Relaxed structures: Ba2AlNbO6

Biaxial strain was applied to Ba2AlNbO6 in the (111) plane. Positive strain is tensile. The atoms and the rest of the lattice relaxed, so that the only stress is the imposed one.

Ba2AlNbO6 (Fm-3m), relaxed in HSE06 (VASP):
{"group": "Fm-3m", "cell": {"a": 7.946}, "sites": [["Al", "4a", 0, 0, 0], ["Ba", "8c", 0.25, 0.25, 0.25], ["Nb", "4b", 0, 0, 0.5], ["O", "24e", 0, 0, 0.2485]]}

Ba2AlNbO6 (Fm-3m), -1% biaxial strain in the (111) plane, relaxed in HSE06 (VASP):
{"group": "R-3m", "cell": {"a": 5.563, "c": 13.83}, "sites": [["Al", "3a", 0, 0, 0], ["Ba", "6c", 0, 0, 0.2505], ["Nb", "3b", 0, 0, 0.5], ["O", "18h", 0.0028, 0.5014, 0.7494]]}

Ba2AlNbO6 (Fm-3m), -1% biaxial strain in the (111) plane, relaxed in PBEsol (VASP):
{"group": "R-3m", "cell": {"a": 5.554, "c": 13.814}, "sites": [["Al", "3a", 0, 0, 0], ["Ba", "6c", 0, 0, 0.2505], ["Nb", "3b", 0, 0, 0.5], ["O", "18h", 0.004, 0.502, 0.7491]]}

Ba2AlNbO6 (Fm-3m), -1% biaxial strain in the (111) plane, relaxed in r2SCAN (VASP):
{"group": "R-3m", "cell": {"a": 5.581, "c": 13.876}, "sites": [["Al", "3a", 0, 0, 0], ["Ba", "6c", 0, 0, 0.2505], ["Nb", "3b", 0, 0, 0.5], ["O", "18h", 0.0041, 0.5021, 0.7491]]}

Ba2AlNbO6 (Fm-3m), +1% biaxial strain in the (111) plane, relaxed in HSE06 (VASP):
{"group": "R-3m", "cell": {"a": 5.675, "c": 13.702}, "sites": [["Al", "3a", 0, 0, 0], ["Ba", "6c", 0, 0, 0.2495], ["Nb", "3b", 0, 0, 0.5], ["O", "18h", 0.0012, 0.5006, 0.7495]]}

Ba2AlNbO6 (Fm-3m), +1% biaxial strain in the (111) plane, relaxed in PBEsol (VASP):
{"group": "R-3m", "cell": {"a": 5.666, "c": 13.674}, "sites": [["Al", "3a", 0, 0, 0], ["Ba", "6c", 0, 0, 0.2495], ["Nb", "3b", 0, 0, 0.5], ["O", "18h", 0.0026, 0.5013, 0.7492]]}

Ba2AlNbO6 (Fm-3m), +1% biaxial strain in the (111) plane, relaxed in r2SCAN (VASP):
{"group": "R-3m", "cell": {"a": 5.694, "c": 13.746}, "sites": [["Al", "3a", 0, 0, 0], ["Ba", "6c", 0, 0, 0.2496], ["Nb", "3b", 0, 0, 0.5], ["O", "18h", 0.0027, 0.5013, 0.7492]]}

Ba2AlNbO6 (Fm-3m), +2% biaxial strain in the (111) plane, relaxed in HSE06 (VASP):
{"group": "R-3m", "cell": {"a": 5.731, "c": 13.643}, "sites": [["Al", "3a", 0, 0, 0], ["Ba", "6c", 0, 0, 0.2491], ["Nb", "3b", 0, 0, 0.5], ["O", "18h", 0.0004, 0.5002, 0.7496]]}

Ba2AlNbO6 (Fm-3m), +2% biaxial strain in the (111) plane, relaxed in PBEsol (VASP):
{"group": "R-3m", "cell": {"a": 5.722, "c": 13.61}, "sites": [["Al", "3a", 0, 0, 0], ["Ba", "6c", 0, 0, 0.2491], ["Nb", "3b", 0, 0, 0.5], ["O", "18h", 0.0018, 0.5009, 0.7492]]}

Ba2AlNbO6 (Fm-3m), +2% biaxial strain in the (111) plane, relaxed in r2SCAN (VASP):
{"group": "R-3m", "cell": {"a": 5.75, "c": 13.687}, "sites": [["Al", "3a", 0, 0, 0], ["Ba", "6c", 0, 0, 0.2492], ["Nb", "3b", 0, 0, 0.5], ["O", "18h", 0.0019, 0.501, 0.7492]]}

Ba2AlNbO6 (Fm-3m), +2% biaxial strain in the (111) plane, other dimensions held, relaxed in HSE06 (VASP):
{"group": "R-3m", "cell": {"a": 5.731, "c": 13.764}, "sites": [["Al", "3a", 0, 0, 0], ["Ba", "6c", 0, 0, 0.2494], ["Nb", "3b", 0, 0, 0.5], ["O", "18h", 0.0002, 0.5001, 0.7497]]}

Ba2AlNbO6 (Fm-3m), +2% biaxial strain in the (111) plane, other dimensions held, relaxed in PBEsol (VASP):
{"group": "R-3m", "cell": {"a": 5.722, "c": 13.742}, "sites": [["Al", "3a", 0, 0, 0], ["Ba", "6c", 0, 0, 0.2494], ["Nb", "3b", 0, 0, 0.5], ["O", "18h", 0.0016, 0.5008, 0.7494]]}

Ba2AlNbO6 (Fm-3m), +2% biaxial strain in the (111) plane, other dimensions held, relaxed in r2SCAN (VASP):
{"group": "R-3m", "cell": {"a": 5.75, "c": 13.809}, "sites": [["Al", "3a", 0, 0, 0], ["Ba", "6c", 0, 0, 0.2494], ["Nb", "3b", 0, 0, 0.5], ["O", "18h", 0.0017, 0.5009, 0.7494]]}
